Crystal record: Cu2HgSnS2Se2 (P1)

This crystal was derived from Cu2HgSnS2Se2 (Fmm2) by rearranging the Cu and Hg atoms into a pattern of space group P1.

How was it computed?
r2SCAN: meta-GGA DFT (VASP), gave the structure
PBEsol: plane-wave DFT (Quantum ESPRESSO), relaxed for itself
PET-OMat-S: machine-learned potential, relaxed for itself

Computing times, on virtual CPUs of a shared Intel Xeon server
Method | k-points | One run
r2SCAN (VASP) | 4×4×3 | not given
r2SCAN (GPAW) | 4×4×3 | 30 min on 8 CPUs
PBEsol (Quantum ESPRESSO) | 4×4×3 | not given
r2SCAN0 (VASP) | 2×2×2 | not given
HSE06 (VASP) | 2×2×2 | not given
PET-OMat-S | n/a | under 1 s on 1 CPU
One run is the wall time to compute the 16-atom cell from scratch, at fixed geometry with those k-points, plus any analysis of its bands, orbitals and charges, which differs between methods.

The formation energy's elemental references include the S8 molecule.

Where are the atoms?
The crystal is triclinic, P1 (No. 1), with a = 6.929 Å, b = 6.971 Å, c = 8.038 Å, α = 89.9°, β = 89.8°, γ = 71.1°. Its sites are S (0.900, 0.906, 0.735), (0.399, 0.360, 0.262), (0.874, 0.910, 0.262), (0.393, 0.395, 0.743); Cu (0.243, 0.735, 0.735), (0.747, 0.258, 0.261), (0.743, 0.257, 0.741), (0.266, 0.286, 0.510); Hg (0.277, 0.747, 0.260), (0.781, 0.755, 0.993); Se (0.375, 0.912, 0.525), (0.871, 0.357, 0.000), (0.893, 0.370, 0.501), (0.371, 0.882, 0.972); Sn (0.764, 0.757, 0.505), (0.263, 0.272, 0.995).

What is known of its stability?
At 0 K, PET-OMat-S finds no imaginary vibration in a supercell of 32 atoms. In r2SCAN another ordering, of space group Fmm2, lies 10 meV/atom lower.

What does the calculation predict?
Formation energy (eV/atom): r2SCAN gives −0.346, PBEsol gives −0.279, PET-OMat-S gives −0.271
Volume per atom (Å³): r2SCAN gives 22.96, PBEsol gives 22.41, PET-OMat-S gives 23.60
Bulk modulus (GPa): PET-OMat-S gives 55

It has no band gap in r2SCAN.